Crystal record: MoSiB4 (P6/mmm)

MoSiB4 was derived from MoAlB4 (P6/mmm) by replacing Al by Si.

How was it computed?
We optimised the atoms and lattice with plane-wave r2SCAN in our DFT code, keeping the symmetry. For comparison we relaxed it with PBEsol (our DFT code).

Computing times, on virtual CPUs of a shared AMD EPYC server
Method | k-points | One run
r2SCAN (our DFT code) | 15×15×6 | 21 s on 1 CPU
PBEsol (our DFT code) | 15×15×6 | 14 s on 1 CPU
rSCAN (VASP) | 15×15×6 | not given
OFR2 (VASP) | 15×15×6 | not given
HSE06 (our DFT code) | 12×12×5 | 38 s on 2 CPUs
RPA@r2SCAN (VASP) | n/a | not given
PBEsol+DMFT (w2dynamics) | 24×24×10 | not given
One run is the wall time to compute the 6-atom cell from scratch, at fixed geometry with those k-points, plus any analysis of its bands, orbitals and charges, which differs between methods. The RPA's time for a cell covers about twenty starts of its program, on the primitive cell and several k-meshes, which count as one run. DMFT's k-points and times are for primitive cells, which can have fewer atoms, and one run covers its bands and all the iterations of its loop.

A machine-learned potential finds that this structure, once disturbed, distorts and gains at least 98 meV per atom. The plasma energy is the unscreened one, from the bands' slopes on the Fermi surface, which was sampled on a fine grid of its own, and not on the k-mesh. It is not the plasmon's energy, which is shifted by transitions between bands. Among metals that have been measured, Drude fits to optical data mostly come within 10% of such values for simple and noble metals. They are up to about 40% lower for transition metals and their compounds, and lower still for strongly correlated ones. The mean over directions is a root mean square. The product ρλ of resistivity and mean free path follows from the Fermi surface alone, which was sampled on a fine grid of its own, and not on the k-mesh. It assumes one mean free path λ for all electrons, and gives neither ρ nor λ by itself. The smaller it is, the less resistivity a thin film's or wire's surfaces add. As a guide to real films it is rough: among metals that have been measured, fits to resistivity against thickness match it for some, and are larger for most, at times tenfold. The mean over directions is a harmonic one.

Where are the atoms?
The crystal is hexagonal, P6/mmm (No. 191), with a = 2.992 Å, c = 6.859 Å. Its sites are B 4h (1/3, 2/3, 1/4); Si 1b (0, 0, 1/2); Mo 1a (0, 0, 0).

What does the calculation predict?
Property | Method and value
Formation energy (eV/atom) | r2SCAN gives 0.207, PBEsol gives 0.078
Volume per atom (Å³) | r2SCAN gives 8.86, PBEsol gives 8.79
Drude plasma energy (mean over directions), in eV | r2SCAN gives 6.59, PBEsol gives 6.58
Resistivity times mean free path, ρλ (mean over directions), in 10⁻¹⁶ Ω m² | r2SCAN gives 7.04, PBEsol gives 6.91

It has no band gap in r2SCAN, and the states at the Fermi level are mainly Mo d and B p. It has none in HSE06 either. The machine-learned potential MACE-MPA-0 disagrees on the volume per atom, giving 9.55 Å³. Dynamical mean-field theory (PBEsol+DMFT in w2dynamics; U = 3.2 eV and J = 0.53 eV on Mo d) describes the paramagnet at 600 K. Such results depend on U and J. The paramagnet is a Fermi liquid. It has a mass enhancement of 1.1 and no large unscreened d moment.

What is known of its stability?
At 0 K, PBEsol finds it unstable, with imaginary vibration at the zone centre (down to 151i cm⁻¹). In r2SCAN it is unstable against its elements. The RPA's numerical error is about 5 meV per atom in a crystal with a clear gap and 15 in one without, or at times three times that, so it doesn't resolve smaller differences. In RPA@r2SCAN (VASP), at the r2SCAN geometry, this crystal's formation energy from the elements is 0.195 eV/atom.